Relaxed structures from a DFT study of As on O's site in LiTaO3 (R3c)

They can include metastable forms and reference structures, such as a clean host or a free molecule. Learned potentials proposed many of the starting structures, and made any amorphous part.

A periodic cell (AsLi16O47Ta16, charge +1), relaxed in r2SCAN:
80
Lattice="5.1374 -8.8982 0 -5.1374 -8.8982 0 -5.1374 -2.9661 -9.201" pbc="T T T"
Li -2.579 -16.277 -9.171
Ta -5.128 -14.801 -8.508
Ta -2.574 -10.543 -8.528
Ta -7.662 -10.368 -8.511
Ta -5.126 -6.016 -8.535
Li -5.011 -17.815 -7.691
O -1.523 -11.887 -7.749
O -4.352 -4.45 -7.681
O -4.165 -19.549 -7.582
O -4.082 -16.136 -7.573
O -6.681 -11.726 -7.559
O -4.05 -7.281 -7.573
O -6.761 -15.127 -7.526
O -1.593 -15.032 -7.518
O -4.505 -13.298 -7.533
O -4.173 -10.594 -7.477
O -7.032 -8.863 -7.49
O -1.705 -9.13 -7.16
Li -7.583 -13.409 -6.968
Li -2.574 -13.373 -6.871
Li -5.076 -8.875 -6.859
Ta 0.152 -12.095 -6.343
Ta -2.597 -16.316 -6.188
Ta -5.189 -11.854 -6.201
Ta -2.553 -7.352 -6.103
As -1.248 -10.173 -5.565
O -6.194 -13.194 -5.25
O -3.553 -17.579 -5.167
O -3.19 -14.758 -5.235
O -0.966 -13.187 -5.246
O -3.586 -12.177 -5.218
O -5.757 -10.327 -5.19
O -3.67 -8.632 -5.211
O -6.082 -7.568 -5.195
O -3.27 -5.829 -5.222
O -3.485 -3.134 -5.208
O -0.969 -7.405 -5.071
Li -5.097 -14.708 -4.57
Li 2.507 -10.352 -4.613
Li -0.023 -14.803 -4.547
Li -3.224 -10.492 -4.468
Ta -2.564 -13.328 -3.9
Ta -5.213 -8.793 -3.877
Ta -2.549 -4.444 -3.867
Ta 0.024 -8.771 -3.827
O -1.927 -11.745 -3.007
O 0.969 -10.204 -2.974
O -1.912 -2.878 -2.951
O -1.692 -17.936 -2.892
O -1.544 -14.641 -2.924
O -4.177 -13.502 -2.883
O 0.93 -13.512 -2.901
O -4.162 -10.138 -2.918
O -4.48 -7.327 -2.892
O 0.745 -7.23 -2.91
O -1.552 -5.717 -2.878
O -1.554 -9.002 -2.772
Li -2.528 -16.245 -2.277
Li -5.108 -11.805 -2.277
Li -0.014 -11.808 -2.331
Li -2.547 -7.377 -2.265
Ta 0.01 -14.785 -1.602
Ta 2.574 -10.408 -1.629
Ta -2.57 -10.341 -1.616
Ta 0.071 -5.918 -1.56
O -3.584 -11.701 -0.704
O 1.542 -11.697 -0.657
O -3.2 -8.816 -0.651
O -0.947 -1.715 -0.664
O -1.004 -16.088 -0.586
O -0.665 -13.315 -0.585
O -0.95 -10.611 -0.603
O 1.876 -8.849 -0.642
O -0.967 -7.231 -0.622
O -3.516 -6.097 -0.554
O -0.662 -4.39 -0.635
O 1.678 -6.102 -0.519
Li -5.126 -8.912 -0.072
Li -2.577 -13.252 -0.029
Li -0.049 -8.917 -0.023

A periodic cell (AsLi16O47Ta16, atomic moments summing to 0.6 μB), relaxed in r2SCAN:
80
Lattice="5.1374 -8.8982 0 -5.1374 -8.8982 0 -5.1374 -2.9661 -9.201" pbc="T T T"
Li -2.573 -16.285 -9.166
Li -2.563 -7.409 -9.132
Ta -5.144 -14.804 -8.507
Ta -7.678 -10.373 -8.513
Ta -2.554 -10.442 -8.489
Ta -5.135 -6.009 -8.538
O -1.528 -11.831 -7.715
O -4.375 -4.444 -7.684
O -4.179 -19.542 -7.579
O -6.689 -11.722 -7.551
O -4.107 -7.253 -7.554
Li -5.085 -17.83 -7.483
O -4.118 -16.15 -7.549
O -6.766 -15.053 -7.523
O -1.622 -15.035 -7.539
O -4.491 -13.291 -7.547
O -4.185 -10.59 -7.496
O -7.05 -8.858 -7.501
O -1.903 -8.845 -7.546
Li -7.629 -13.409 -6.901
Li -2.577 -13.364 -6.896
Li -5.093 -8.871 -6.853
Ta 0.131 -12.098 -6.315
Ta -2.608 -16.32 -6.193
Ta -5.18 -11.87 -6.217
Ta -2.513 -7.413 -6.142
As -1.144 -10.278 -5.355
O -0.966 -13.264 -5.265
O -3.225 -5.846 -5.255
O -3.209 -14.768 -5.24
O -6.161 -13.193 -5.237
O -3.557 -12.176 -5.248
O -5.734 -10.334 -5.199
O -3.672 -8.631 -5.228
O -6.084 -7.578 -5.207
O -3.452 -3.165 -5.245
O -3.532 -17.589 -5.145
O -0.941 -7.439 -5.103
Li -5.099 -14.746 -4.558
Li 2.523 -10.385 -4.574
Li -5.109 -5.942 -4.594
Li -3.249 -10.473 -4.54
Ta -2.565 -13.347 -3.905
Ta -5.213 -8.796 -3.881
Ta -2.555 -4.456 -3.884
Ta 0.063 -8.786 -3.76
O -1.938 -11.781 -2.97
O -1.933 -2.883 -2.954
O -1.681 -17.944 -2.905
O -1.559 -14.647 -2.914
O -4.198 -13.485 -2.917
O 0.922 -13.518 -2.927
O 1.003 -10.204 -2.913
O -4.138 -10.135 -2.932
O -4.476 -7.316 -2.921
O 0.749 -7.185 -2.926
O -1.567 -5.737 -2.894
O -1.531 -8.982 -2.723
Li -5.133 -11.804 -2.282
Li -0.009 -11.822 -2.344
Li -2.556 -7.38 -2.253
Li 2.595 -7.358 -2.21
Ta 0.005 -14.795 -1.6
Ta -2.568 -10.358 -1.61
Ta 2.58 -10.388 -1.586
Ta 0.05 -5.907 -1.581
O -3.565 -11.71 -0.686
O 1.903 -8.823 -0.656
O -0.667 -4.368 -0.659
O -0.911 -1.69 -0.677
O -0.99 -16.113 -0.628
O -0.643 -13.296 -0.608
O 1.576 -11.696 -0.623
O -0.927 -10.605 -0.615
O -3.201 -8.827 -0.642
O -0.97 -7.217 -0.613
O -3.502 -6.108 -0.586
O 1.66 -6.117 -0.592
Li -5.128 -8.906 -0.028
Li -0.007 -8.896 -0.023

A periodic cell (AsLi38O113Ta38, charge -1), relaxed in r2SCAN:
190
Lattice="7.706 10.3812 4.6005 12.8434 -1.483 -4.6005 -5.1374 11.8642 -4.6005" pbc="T T T"
O 6.152 10.412 -7.714
O 8.403 8.883 -7.602
O 8.662 11.54 -7.628
Li 7.817 13.245 -7.281
Li 5.119 8.886 -6.882
Li 10.298 8.873 -6.877
Ta 7.74 10.256 -6.259
Ta 10.261 5.922 -6.174
Ta 2.517 10.356 -6.215
Ta 10.259 14.821 -6.168
As 6.541 12.123 -5.406
O 6.689 8.959 -5.261
O 12.219 3.017 -5.231
O 9.272 4.598 -5.207
O 6.787 5.702 -5.223
O 11.906 5.72 -5.201
O 4.473 7.419 -5.201
O 9.614 7.458 -5.223
O 1.534 9.048 -5.228
O 11.828 9.049 -5.216
O 4.139 10.055 -5.236
O -0.926 10.176 -5.222
O 9.344 10.169 -5.228
O 1.965 11.897 -5.196
O 12.169 11.901 -5.211
O 3.993 13.605 -5.204
O 11.933 14.617 -5.239
O 9.647 16.39 -5.238
O 11.847 17.965 -5.224
O 9.311 13.567 -5.116
O 6.849 14.933 -5.03
Li 7.699 7.365 -4.555
Li 12.845 7.412 -4.56
Li 0.005 11.839 -4.566
Li 10.224 11.86 -4.558
Li 12.814 16.306 -4.556
Li 10.273 2.918 -4.531
Li 2.578 7.446 -4.537
Li 4.472 11.745 -4.527
Li 7.779 16.464 -4.499
Ta 10.274 -0.061 -3.92
Ta 12.828 4.451 -3.868
Ta -0.005 8.902 -3.865
Ta 5.156 8.88 -3.893
Ta 10.261 8.887 -3.872
Ta -2.534 13.31 -3.919
Ta 12.834 13.344 -3.881
Ta 2.496 13.421 -3.86
Ta 15.395 17.745 -3.912
Ta 10.275 17.793 -3.877
Ta 7.747 4.398 -3.836
Ta 7.749 13.465 -3.747
O 10.895 1.609 -3.128
O 10.923 19.343 -2.954
O 8.654 -0.21 -2.903
O 5.798 1.525 -2.911
O 3.558 3.112 -2.928
O 8.736 3.137 -2.876
O 13.856 3.11 -2.933
O 6.052 4.235 -2.919
O 11.225 4.2 -2.877
O 3.227 5.963 -2.894
O 8.351 5.976 -2.922
O 13.485 5.983 -2.924
O 0.998 7.578 -2.911
O 6.137 7.557 -2.918
O 11.259 7.566 -2.92
O -1.652 8.692 -2.902
O 3.492 8.669 -2.929
O 8.609 8.698 -2.923
O 13.755 8.692 -2.939
O 0.652 10.442 -2.923
O 5.722 10.422 -2.899
O 10.896 10.431 -2.92
O 16.04 10.435 -2.939
O -1.557 11.989 -2.935
O 13.838 12.015 -2.93
O 3.554 12.084 -2.904
O 8.714 12.065 -2.884
O 11.203 13.145 -2.903
O 0.861 13.17 -2.908
O 16.319 13.163 -2.899
O -1.956 14.853 -2.907
O 3.22 14.892 -2.896
O 13.486 14.868 -2.925
O 8.454 15.029 -2.851
O 16.406 16.446 -2.927
O 0.988 16.461 -2.919
O 11.282 16.479 -2.929
O 3.471 17.573 -2.937
O 13.759 17.577 -2.928
O 8.631 17.652 -2.91
O 6.142 16.519 -2.847
O 6.143 13.281 -2.69
Li 5.147 5.931 -2.263
Li 15.406 5.928 -2.262
Li 2.579 10.387 -2.26
Li 7.681 10.402 -2.317
Li 12.838 10.373 -2.278
Li 7.662 19.279 -2.273
Li 7.752 1.505 -2.232
Li 10.266 5.837 -2.232
Li 0.002 5.931 -2.249
Li -0.044 14.846 -2.243
Li 15.394 14.825 -2.224
Li 5.135 14.893 -2.206
Li 10.325 14.857 -2.231
Ta 0.008 2.966 -1.594
Ta 5.108 2.981 -1.603
Ta 2.575 7.416 -1.574
Ta 7.706 7.405 -1.58
Ta 12.843 7.428 -1.585
Ta 17.985 7.399 -1.603
Ta -0.017 11.861 -1.567
Ta 5.145 11.906 -1.581
Ta 10.276 11.87 -1.564
Ta 15.403 11.858 -1.58
Ta 2.557 16.306 -1.582
Ta 12.864 16.307 -1.563
Ta 5.139 20.712 -1.605
Ta 10.46 2.8 -1.508
Ta 7.716 16.347 -1.535
O 1.947 0.035 -0.68
O 17.311 8.95 -0.675
O 19.554 10.54 -0.655
O 17.049 11.616 -0.67
O 4.131 19.394 -0.651
O 1.654 20.524 -0.662
O 4.144 1.615 -0.65
O 1.646 2.758 -0.619
O 6.718 2.794 -0.577
O 9.691 4.45 -0.618
O 4.462 4.499 -0.627
O 1.566 6.099 -0.615
O 6.698 6.077 -0.63
O 11.846 6.127 -0.605
O 4.221 7.215 -0.617
O 9.343 7.191 -0.624
O 14.491 7.217 -0.636
O 7.06 8.938 -0.624
O 1.92 8.953 -0.633
O 12.197 8.968 -0.645
O 9.284 10.537 -0.615
O 14.406 10.529 -0.624
O 4.121 10.567 -0.619
O 6.779 11.641 -0.614
O 1.634 11.663 -0.625
O 11.935 11.68 -0.615
O 4.466 13.399 -0.569
O 9.621 13.403 -0.616
O 14.77 13.383 -0.601
O 1.563 14.976 -0.622
O 6.712 15.035 -0.575
O 11.829 14.977 -0.632
O 4.205 16.11 -0.615
O 9.365 16.16 -0.56
O 1.886 17.829 -0.635
O 7.043 17.884 -0.599
Li 7.751 4.453 -0.022
Li 5.133 8.912 0.011
Li 10.284 8.862 0.041
Li 15.403 8.886 -0.001
Li 7.692 13.349 0.035
Li 12.854 13.368 0.03
Li 5.14 17.789 0.04
Li 2.578 22.22 -0.01
Li 2.548 4.454 0.053
Li 2.554 13.34 0.052
Ta 5.129 5.919 0.718
Ta 10.26 5.866 0.688
Ta 2.575 10.381 0.709
Ta 7.706 10.373 0.713
Ta 12.834 10.399 0.711
Ta 5.119 14.833 0.738
Ta 10.272 14.846 0.721
O 10.902 7.457 1.648
O 3.492 5.724 1.68
O 5.782 7.457 1.661
O 3.567 9.047 1.662
O 8.698 9.047 1.67
O 13.829 9.048 1.665
O 6.056 10.176 1.669
O 11.196 10.161 1.656
O 8.353 11.913 1.664
O 6.136 13.511 1.675
O 8.624 14.627 1.672
O 5.779 16.367 1.695
Li 7.705 7.408 2.306
Li 10.265 11.825 2.322
Li 5.124 11.867 2.318

A periodic cell (AsLi38O113Ta38, charge +1), relaxed in r2SCAN:
190
Lattice="7.706 10.3812 4.6005 12.8434 -1.483 -4.6005 -5.1374 11.8642 -4.6005" pbc="T T T"
O 8.472 8.868 -7.675
O 6.186 10.327 -7.741
O 8.662 11.571 -7.569
Li 7.979 13.321 -7.026
Li 10.387 8.846 -6.929
Li 5.107 8.852 -6.876
Ta 7.844 10.115 -6.331
Ta 10.274 5.94 -6.185
Ta 2.516 10.355 -6.219
Ta 10.29 14.844 -6.168
As 6.4 12.019 -5.54
O 12.191 3.006 -5.219
O 9.266 4.623 -5.225
O 6.798 5.698 -5.211
O 11.908 5.724 -5.209
O 4.517 7.427 -5.204
O 9.612 7.478 -5.243
O 1.531 9.038 -5.239
O 6.741 9.014 -5.234
O 11.832 9.049 -5.224
O 4.121 10.019 -5.229
O -0.929 10.185 -5.212
O 9.358 10.192 -5.217
O 1.967 11.898 -5.196
O 12.185 11.903 -5.203
O 4.034 13.602 -5.207
O 9.243 13.554 -5.221
O 11.93 14.613 -5.218
O 9.634 16.38 -5.228
O 11.842 17.949 -5.229
O 6.752 14.808 -5.101
Li 10.265 3.034 -4.635
Li 2.579 7.423 -4.563
Li 12.848 7.412 -4.566
Li 0.009 11.853 -4.563
Li 10.216 11.887 -4.593
Li 12.813 16.295 -4.555
Li 7.712 7.38 -4.525
Li 7.729 16.408 -4.531
Li 4.447 11.678 -4.44
Ta 15.392 17.693 -3.958
Ta 10.287 -0.167 -3.923
Ta 7.73 4.426 -3.865
Ta 12.854 4.444 -3.89
Ta 0.014 8.906 -3.876
Ta 5.14 8.874 -3.879
Ta 10.276 8.89 -3.87
Ta -2.537 13.328 -3.899
Ta 12.849 13.321 -3.862
Ta 2.495 13.414 -3.87
Ta 10.268 17.787 -3.877
Ta 7.708 13.472 -3.803
O 8.781 3.091 -2.951
O 5.744 10.472 -2.977
O 8.673 12.041 -2.967
O 10.911 19.337 -2.957
O 8.673 -0.233 -2.892
O 5.793 1.528 -2.923
O 3.564 3.119 -2.935
O 13.882 3.139 -2.944
O 11.197 4.145 -2.939
O 6.074 4.23 -2.918
O 3.216 5.976 -2.919
O 8.365 5.964 -2.91
O 13.466 5.973 -2.923
O 1.009 7.58 -2.917
O 6.149 7.564 -2.919
O 11.27 7.566 -2.929
O -1.64 8.674 -2.925
O 3.508 8.687 -2.9
O 8.621 8.687 -2.929
O 13.764 8.69 -2.927
O 0.656 10.439 -2.917
O 10.906 10.429 -2.923
O 16.069 10.42 -2.894
O -1.549 12.001 -2.931
O 13.862 12.027 -2.894
O 3.528 12.088 -2.887
O 11.185 13.146 -2.925
O 16.348 13.132 -2.885
O 0.871 13.173 -2.909
O -1.94 14.866 -2.912
O 3.221 14.903 -2.912
O 13.497 14.866 -2.921
O 8.419 15.005 -2.917
O 16.415 16.44 -2.947
O 0.998 16.46 -2.931
O 6.135 16.514 -2.89
O 11.291 16.484 -2.919
O 3.484 17.594 -2.916
O 8.625 17.637 -2.915
O 13.788 17.577 -2.923
O 6.123 13.245 -2.759
O 11.145 1.213 -2.533
Li 7.753 1.479 -2.259
Li 0.002 5.937 -2.271
Li 5.142 5.924 -2.273
Li 10.288 5.918 -2.271
Li 15.398 5.931 -2.272
Li 7.688 10.39 -2.296
Li 12.846 10.384 -2.268
Li 7.688 19.29 -2.261
Li 2.583 10.396 -2.241
Li -0.031 14.843 -2.241
Li 15.416 14.807 -2.246
Li 5.139 14.874 -2.227
Li 10.302 14.852 -2.25
Ta 0.014 2.971 -1.587
Ta 5.113 2.965 -1.608
Ta 2.569 7.416 -1.576
Ta 7.711 7.415 -1.572
Ta 12.843 7.422 -1.58
Ta 17.99 7.356 -1.625
Ta -0.005 11.863 -1.564
Ta 5.138 11.902 -1.574
Ta 10.261 11.873 -1.593
Ta 2.571 16.281 -1.589
Ta 7.708 16.349 -1.554
Ta 12.866 16.291 -1.573
Ta 5.136 20.754 -1.581
Ta 10.279 3.022 -1.507
Ta 15.453 11.848 -1.542
O 1.928 0.046 -0.651
O 4.137 19.391 -0.677
O 1.655 20.508 -0.678
O 4.142 1.623 -0.642
O 1.651 2.755 -0.618
O 6.742 2.79 -0.6
O 4.472 4.495 -0.635
O 9.598 4.541 -0.621
O 1.555 6.087 -0.628
O 6.7 6.087 -0.627
O 11.822 6.106 -0.627
O 4.215 7.202 -0.623
O 9.349 7.229 -0.609
O 14.487 7.201 -0.636
O 1.926 8.945 -0.618
O 7.052 8.947 -0.63
O 17.316 8.928 -0.648
O 12.196 8.959 -0.639
O 14.417 10.534 -0.611
O 4.124 10.558 -0.63
O 9.258 10.554 -0.639
O 19.54 10.565 -0.61
O 6.771 11.647 -0.617
O 1.641 11.667 -0.606
O 11.905 11.665 -0.629
O 4.478 13.405 -0.588
O 9.614 13.406 -0.637
O 14.788 13.378 -0.601
O 1.564 14.978 -0.617
O 6.709 15.022 -0.6
O 11.84 14.978 -0.627
O 4.202 16.109 -0.606
O 9.36 16.134 -0.6
O 1.877 17.822 -0.65
O 7.048 17.872 -0.613
O 17.093 11.655 -0.541
Li 2.56 4.446 0.04
Li 7.693 4.477 0.038
Li 5.128 8.902 0.008
Li 10.273 8.916 0.025
Li 15.381 8.869 0.004
Li 7.696 13.349 0.031
Li 12.852 13.347 0.022
Li 5.151 17.788 0.035
Li 2.568 13.346 0.071
Ta 5.128 5.907 0.7
Ta 10.273 5.962 0.741
Ta 2.575 10.385 0.72
Ta 7.701 10.378 0.714
Ta 12.825 10.397 0.706
Ta 5.142 14.833 0.737
Ta 10.27 14.843 0.713
O 3.497 5.73 1.682
O 5.784 7.453 1.652
O 10.938 7.489 1.663
O 3.571 9.045 1.662
O 8.713 9.061 1.664
O 13.827 9.056 1.664
O 6.056 10.172 1.679
O 11.194 10.175 1.667
O 8.343 11.91 1.678
O 6.146 13.505 1.678
O 8.629 14.625 1.681
O 5.787 16.363 1.692
Li 7.71 7.416 2.291
Li 5.156 11.86 2.32
Li 10.265 11.853 2.321
Li 7.705 10.348 4.537

A periodic cell (AsLi38O113Ta38, charge +3), relaxed in r2SCAN:
190
Lattice="7.706 10.3812 4.6005 12.8434 -1.483 -4.6005 -5.1374 11.8642 -4.6005" pbc="T T T"
O 8.632 11.654 -7.564
O 8.411 8.909 -7.524
O 6.146 10.605 -7.441
Li 10.379 8.852 -6.872
Li 5.132 8.923 -6.847
Ta 7.817 10.253 -6.349
Ta 10.274 5.923 -6.197
Ta 2.557 10.363 -6.178
Ta 10.28 14.854 -6.221
O 6.828 14.554 -5.378
O 9.305 13.429 -5.314
O 12.198 2.988 -5.17
O 9.265 4.612 -5.226
O 6.775 5.727 -5.219
O 11.923 5.713 -5.236
O 4.521 7.485 -5.223
O 9.636 7.467 -5.24
O 1.551 9.049 -5.22
O 11.826 9.062 -5.233
O 6.717 9.182 -5.207
O -0.914 10.173 -5.209
O 4.2 10.182 -5.217
O 9.341 10.228 -5.196
O 1.917 11.909 -5.219
O 12.209 11.911 -5.211
O 4.133 13.493 -5.221
O 11.9 14.598 -5.221
O 9.632 16.35 -5.214
O 11.852 17.965 -5.223
As 7.617 13.014 -4.866
Li 10.264 2.958 -4.596
Li 7.701 7.44 -4.554
Li 12.839 7.426 -4.564
Li -0.001 11.852 -4.573
Li 12.8 16.283 -4.583
Li 2.588 7.457 -4.533
Li 10.308 11.864 -4.519
Li 7.715 16.179 -4.545
Li 4.911 11.842 -4.415
Ta 15.382 17.704 -3.954
Ta 10.231 -0.013 -3.878
Ta 7.694 4.467 -3.9
Ta 12.834 4.494 -3.87
Ta 0.015 8.905 -3.852
Ta 5.135 8.921 -3.875
Ta 10.282 8.878 -3.891
Ta -2.509 13.345 -3.886
Ta 12.839 13.347 -3.873
Ta 2.512 13.358 -3.917
Ta 10.29 17.813 -3.9
Li 12.834 1.5 -3.168
O 10.888 1.544 -2.975
O 3.555 3.116 -2.969
O 13.868 3.143 -2.961
O 8.601 -0.206 -2.919
O 5.79 1.524 -2.901
O 8.692 3.122 -2.926
O 6.045 4.248 -2.939
O 11.194 4.257 -2.917
O 3.225 5.951 -2.905
O 8.343 5.979 -2.913
O 13.498 5.999 -2.916
O 1.021 7.579 -2.918
O 6.159 7.61 -2.931
O 11.28 7.571 -2.922
O -1.64 8.684 -2.913
O 3.492 8.68 -2.921
O 8.638 8.675 -2.939
O 13.752 8.689 -2.91
O 0.647 10.439 -2.914
O 10.964 10.399 -2.89
O 16.045 10.43 -2.91
O 5.745 10.492 -2.944
O -1.555 12.011 -2.921
O 3.524 12.018 -2.905
O 13.87 12.031 -2.926
O 11.198 13.1 -2.915
O 0.902 13.152 -2.922
O 16.36 13.169 -2.891
O -1.893 14.884 -2.947
O 3.198 14.875 -2.938
O 13.478 14.887 -2.925
O 1.011 16.479 -2.92
O 6.182 16.479 -2.923
O 11.298 16.493 -2.937
O 16.419 16.456 -2.941
O 3.507 17.573 -2.918
O 8.646 17.625 -2.885
O 13.785 17.608 -2.904
O 10.927 19.334 -2.922
O 8.733 11.802 -2.803
O 5.861 13.228 -2.814
O 8.483 14.962 -2.85
Li 7.679 1.471 -2.278
Li 0.016 5.941 -2.267
Li 10.278 5.931 -2.266
Li 15.413 5.948 -2.267
Li 5.152 5.959 -2.263
Li 2.522 10.35 -2.264
Li 7.636 10.252 -2.312
Li 12.896 10.358 -2.265
Ta 7.698 13.332 -2.286
Li -0.011 14.842 -2.255
Li 10.388 14.838 -2.329
Li 15.398 14.824 -2.252
Li 5.078 14.938 -2.318
Li 7.697 19.322 -2.268
Ta 0.001 2.972 -1.558
Ta 5.118 2.985 -1.614
Ta 10.216 2.959 -1.631
Ta 2.564 7.429 -1.552
Ta 7.727 7.416 -1.585
Ta 12.835 7.415 -1.558
Ta 17.998 7.413 -1.597
Ta 10.356 11.767 -1.557
Ta 0.013 11.873 -1.562
Ta 15.398 11.851 -1.557
Ta 2.579 16.263 -1.616
Ta 12.838 16.331 -1.59
Ta 7.747 16.419 -1.572
Ta 5.158 20.758 -1.555
Ta 5.003 11.854 -1.55
O 6.864 11.859 -0.79
O 9.416 13.371 -0.796
O 6.83 14.808 -0.793
O 7.086 9.017 -0.679
O 11.786 14.985 -0.671
O 4.265 16.058 -0.675
O 1.935 0.055 -0.635
O 4.121 1.648 -0.647
O 1.625 2.774 -0.578
O 6.768 2.766 -0.628
O 4.496 4.505 -0.628
O 9.659 4.477 -0.61
O 1.555 6.095 -0.635
O 6.704 6.115 -0.621
O 11.848 6.081 -0.616
O 4.22 7.211 -0.614
O 9.356 7.206 -0.612
O 14.496 7.209 -0.617
O 1.916 8.948 -0.608
O 17.363 8.944 -0.616
O 12.207 8.955 -0.612
O 4.142 10.483 -0.577
O 14.413 10.531 -0.607
O 19.568 10.555 -0.575
O 1.658 11.643 -0.617
O 17.062 11.644 -0.635
O 11.972 11.691 -0.574
O 14.764 13.397 -0.619
O 1.572 14.993 -0.615
O 1.918 17.821 -0.625
O 7.019 17.852 -0.581
O 4.135 19.431 -0.621
O 1.659 20.562 -0.609
O 9.361 10.518 -0.511
O 4.416 13.342 -0.519
O 9.344 16.174 -0.549
Li 2.563 4.466 0.014
Li 7.713 4.464 0.014
Li 5.163 8.882 0.037
Li 15.411 8.888 0.027
Li 12.849 13.374 0.03
Li 5.133 17.785 0.039
Li 10.315 8.863 0.075
Li 2.516 13.332 0.085
Li 7.708 13.35 0.386
Ta 5.146 5.934 0.711
Ta 10.296 5.927 0.723
Ta 7.745 10.358 0.716
Ta 5.101 14.814 0.723
Ta 10.276 14.879 0.711
Ta 2.555 10.374 0.758
Ta 12.85 10.373 0.752
O 6.065 10.193 1.646
O 5.798 16.351 1.643
O 3.499 5.732 1.69
O 5.797 7.47 1.67
O 10.91 7.474 1.676
O 13.848 9.042 1.688
O 3.569 9.057 1.706
O 8.674 9.067 1.708
O 11.199 10.16 1.69
O 8.333 11.919 1.674
O 6.154 13.518 1.673
O 8.632 14.611 1.671
Li 7.725 7.397 2.289
Li 10.271 11.849 2.319
Li 5.131 11.874 2.331
Li 7.733 10.397 4.476
